Computed properties of Mg2Zn3O5 (Imm2)

The starting structure is that of ZnO (F-43m), with 2/5 of the Zn replaced by Mg in one ordered arrangement.

VASP relaxed the cell in PBEsol, with PBE PAW potentials (O, Mg, Zn), a 520 eV cutoff, Gaussian smearing of 0.02 eV. That geometry also served for mBJ (VASP). A copy was also relaxed with the machine-learned potential MACE-MPA-0.

Computing times, on virtual CPUs of a shared server
Method | k-points | One run
PBEsol (VASP) | 8×8×8 | 2.9 min on 4 CPUs
mBJ (VASP) | 8×8×8 | 6.5 min on 6 CPUs
MACE-MPA-0 | n/a | under 1 s on 1 CPU
One run is the wall time to compute the 10-atom cell from scratch, at fixed geometry with those k-points, plus any analysis of its bands, orbitals and charges, which differs between methods.

In PBEsol, the valence edge lies off the points of symmetry and was only roughly located, which at times puts the hole mass 10% or more off.

data_Mg2Zn3O5
_symmetry_space_group_name_H-M 'Imm2'
_symmetry_Int_Tables_number 44
_cell_length_a 3.233
_cell_length_b 16.086
_cell_length_c 4.56
_cell_angle_alpha 90
_cell_angle_beta 90
_cell_angle_gamma 90
loop_
_atom_site_label
_atom_site_fract_x
_atom_site_fract_y
_atom_site_fract_z
O1 0 0.2987 0.2491
O2 0 0.1007 0.2507
O3 0 0.5 0.2527
Mg1 0 0.1993 0.9942
Zn1 0 0.3997 0.0022
Zn2 0 0 0.005

Mg has 4 O at 1.97 to 1.98 Å; Zn has 4 O at 1.97 to 1.98 Å.

At 0 K, MACE-MPA-0 finds no imaginary vibration in a supercell of 80 atoms.

Band gap (eV): PBEsol gives 1.35, mBJ gives 3.21
Formation energy (eV/atom): PBEsol gives −1.966, MACE-MPA-0 gives −2.042
Volume per atom (Å³): PBEsol gives 11.86, MACE-MPA-0 gives 12.33
Bulk modulus (GPa): MACE-MPA-0 gives 125
Harmonic-mean electron mass (m_e): PBEsol gives 0.236
Harmonic-mean hole mass (m_e): PBEsol gives 1.20

In PBEsol the gap is nearly direct; the valence edge is mainly O p and Zn d; the conduction edge is mainly Zn s and O s.